Relaxed structures: AgHg2I5

In AgHg2I5, a fraction x of the Hg atoms was replaced by Zn. Every composition used one cell of 8 atoms with 2 of these sites, and the atoms and the lattice relaxed.

AgZnHgI5 (P1), relaxed in rev-vdW-DF2 (CP2K):
8
Lattice="6.9636 0.3541 0.2064 3.128 6.4238 0.0622 2.9532 1.6266 7.2342" pbc="T T T"
Ag 9.999 6.768 0.347
I 8.949 4.79 2.067
Hg 6.71 6.796 2.577
I 5.375 2.512 3.337
Zn 3.509 4.232 4.107
I 4.953 6.413 4.766
I 8.79 4.293 6.262
I 5.625 2.04 7.134

AgZn2I5 (P1), relaxed in rev-vdW-DF2 (CP2K):
8
Lattice="6.6959 0.3418 0.1946 3.006 6.4328 -0.1118 2.8401 1.4352 7.0475" pbc="T T T"
I 2.561 0.491 0.133
Ag 6.49 0.372 0.247
I 8.483 4.74 1.846
Zn 6.61 6.669 2.37
I 5.155 2.286 3.207
Zn 3.365 4.128 3.862
I 4.893 6.299 4.345
I 8.427 4.205 6.037
